Relaxed structures: ReMoO6

The amount of F in ReMoO6 was varied, by putting it in place of one O atom (next to 2 Re) in cells of 32, 16 and 8 atoms. In each cell the atoms and the lattice relaxed.

ReMoO6 (P4mm), relaxed in r2SCAN+rVV10 (VASP):
{"group": "P4mm", "cell": {"a": 5.313, "c": 3.827}, "sites": [["Mo", "1a", 0, 0, 0.0469], ["O", "1a", 0, 0, 0.5091], ["O", "1b", 0.5, 0.5, 0.4902], ["O", "4d", 0.2524, 0.2524, 0.9992], ["Re", "1b", 0.5, 0.5, 0.9568]]}

F substituting for O (next to 2 Re) in ReMoO6 (P4mm), 4.17% F, relaxed in PBEsol (VASP):
{"group": "I4mm", "cell": {"a": 10.658, "c": 7.649}, "sites": [["F", "2a", 0, 0, 0.5001], ["Mo", "8c", 0.2499, 0.2499, 0.2645], ["O", "2a", 0, 0, 0.9996], ["O", "4b", 0, 0.5, 0.4927], ["O", "8c", 0.1233, 0.1233, 0.2541], ["O", "8c", 0.1235, 0.1235, 0.7511], ["O", "8c", 0.2486, 0.2486, 0.0017], ["O", "16e", 0.124, 0.3759, 0.2465], ["Re", "2a", 0, 0, 0.2362], ["Re", "2a", 0, 0, 0.7602], ["Re", "4b", 0, 0.5, 0.2306]]}

F substituting for O (next to 2 Re) in ReMoO6 (P4mm), 8.33% F, relaxed in PBEsol (VASP):
{"group": "I4mm", "cell": {"a": 7.545, "c": 7.669}, "sites": [["F", "2a", 0, 0, 0.249], ["Mo", "4b", 0, 0.5, 0.0037], ["O", "2a", 0, 0, 0.7488], ["O", "4b", 0, 0.5, 0.2499], ["O", "8d", 0, 0.2469, 0.9989], ["O", "8d", 0, 0.2469, 0.5007], ["Re", "2a", 0, 0, 0.511], ["Re", "2a", 0, 0, 0.9857]]}

F substituting for O (next to 2 Re) in ReMoO6 (P4mm), 16.7% F, relaxed in PBEsol (VASP):
8
Lattice="3.8771 0 0 0 3.7732 -3.7732 0 3.7732 3.7732" pbc="T T T"
O 0 3.773 -1.861
Mo 0.005 0 0
O 1.938 0 0
O 0 1.912 0
F 1.937 3.773 0
Re 3.875 3.773 0
O 0 5.634 0
O 0 3.773 1.861

F substituting for O (next to 2 Re) in ReMoO6 (P4mm), 16.7% F, relaxed in MS2 (GPAW):
8
Lattice="3.8697 0 0 0 3.761 -3.761 0 3.761 3.761" pbc="T T T"
O 0 3.761 -1.841
Mo 0 0 0
O 1.935 0 0
O 0 1.92 0
Re 0 3.761 0
F 1.935 3.761 0
O 0 5.602 0
O 0 3.761 1.841
